Relaxed structures: TiIrCoAl

In TiIrCoAl, one Ir atom in 8 was replaced by Mn, Ni or Ru. All runs used one cell of 32 atoms, in which the atoms and the lattice relaxed.

Mn substituting for Ir in TiIrCoAl (F-43m), 1 in 8, spin-polarized, relaxed in r2SCAN (doubtful):
{"group": "F-43m", "cell": {"a": 11.933}, "sites": [["Al", "16e", 0.1226, 0.1226, 0.8774], ["Al", "16e", 0.1258, 0.1258, 0.3742], ["Co", "4c", 0.25, 0.25, 0.25], ["Co", "4d", 0.25, 0.25, 0.75], ["Co", "24f", 0, 0, 0.2505], ["Ir", "4b", 0, 0, 0.5], ["Ir", "24g", 0.0003, 0.25, 0.75], ["Mn", "4a", 0, 0, 0], ["Ti", "16e", 0.1219, 0.1219, 0.1219], ["Ti", "16e", 0.1254, 0.1254, 0.6254]]}

Mn substituting for Ir in TiIrCoAl (F-43m), 1 in 8, spin-polarized, relaxed in PBEsol:
{"group": "F-43m", "cell": {"a": 11.851}, "sites": [["Al", "16e", 0.1226, 0.1226, 0.8774], ["Al", "16e", 0.1259, 0.1259, 0.3741], ["Co", "4c", 0.25, 0.25, 0.25], ["Co", "4d", 0.25, 0.25, 0.75], ["Co", "24f", 0, 0, 0.2507], ["Ir", "4b", 0, 0, 0.5], ["Ir", "24g", 0.0003, 0.25, 0.75], ["Mn", "4a", 0, 0, 0], ["Ti", "16e", 0.1213, 0.1213, 0.1213], ["Ti", "16e", 0.1254, 0.1254, 0.6254]]}

Ni substituting for Ir in TiIrCoAl (F-43m), 1 in 8, spin-polarized, relaxed in r2SCAN:
{"group": "F-43m", "cell": {"a": 11.955}, "sites": [["Al", "16e", 0.1232, 0.1232, 0.8768], ["Al", "16e", 0.1251, 0.1251, 0.3749], ["Co", "4c", 0.25, 0.25, 0.25], ["Co", "4d", 0.25, 0.25, 0.75], ["Co", "24f", 0, 0, 0.2497], ["Ir", "4b", 0, 0, 0.5], ["Ir", "24g", 0.0001, 0.25, 0.75], ["Ni", "4a", 0, 0, 0], ["Ti", "16e", 0.124, 0.124, 0.124], ["Ti", "16e", 0.1252, 0.1252, 0.6252]]}

Ni substituting for Ir in TiIrCoAl (F-43m), 1 in 8, spin-polarized, relaxed in PBEsol:
{"group": "F-43m", "cell": {"a": 11.859}, "sites": [["Al", "16e", 0.1223, 0.1223, 0.8777], ["Al", "16e", 0.1253, 0.1253, 0.3747], ["Co", "4c", 0.25, 0.25, 0.25], ["Co", "4d", 0.25, 0.25, 0.75], ["Co", "24f", 0, 0, 0.2515], ["Ir", "4b", 0, 0, 0.5], ["Ir", "24g", 0.0002, 0.25, 0.75], ["Ni", "4a", 0, 0, 0], ["Ti", "16e", 0.1227, 0.1227, 0.1227], ["Ti", "16e", 0.1251, 0.1251, 0.6251]]}

Ru substituting for Ir in TiIrCoAl (F-43m), 1 in 8, spin-polarized, relaxed in r2SCAN:
{"group": "F-43m", "cell": {"a": 11.969}, "sites": [["Al", "16e", 0.1244, 0.1244, 0.8756], ["Al", "16e", 0.1252, 0.1252, 0.3748], ["Co", "4c", 0.25, 0.25, 0.25], ["Co", "4d", 0.25, 0.25, 0.75], ["Co", "24f", 0, 0, 0.2504], ["Ir", "4b", 0, 0, 0.5], ["Ir", "24g", 0, 0.25, 0.25], ["Ru", "4a", 0, 0, 0], ["Ti", "16e", 0.1239, 0.1239, 0.1239], ["Ti", "16e", 0.1251, 0.1251, 0.6251]]}

Ru substituting for Ir in TiIrCoAl (F-43m), 1 in 8, spin-polarized, relaxed in PBEsol:
{"group": "F-43m", "cell": {"a": 11.888}, "sites": [["Al", "16e", 0.1244, 0.1244, 0.8756], ["Al", "16e", 0.1252, 0.1252, 0.3748], ["Co", "4c", 0.25, 0.25, 0.25], ["Co", "4d", 0.25, 0.25, 0.75], ["Co", "24f", 0, 0, 0.2504], ["Ir", "4b", 0, 0, 0.5], ["Ir", "24g", 0, 0.25, 0.25], ["Ru", "4a", 0, 0, 0], ["Ti", "16e", 0.1239, 0.1239, 0.1239], ["Ti", "16e", 0.1251, 0.1251, 0.6251]]}
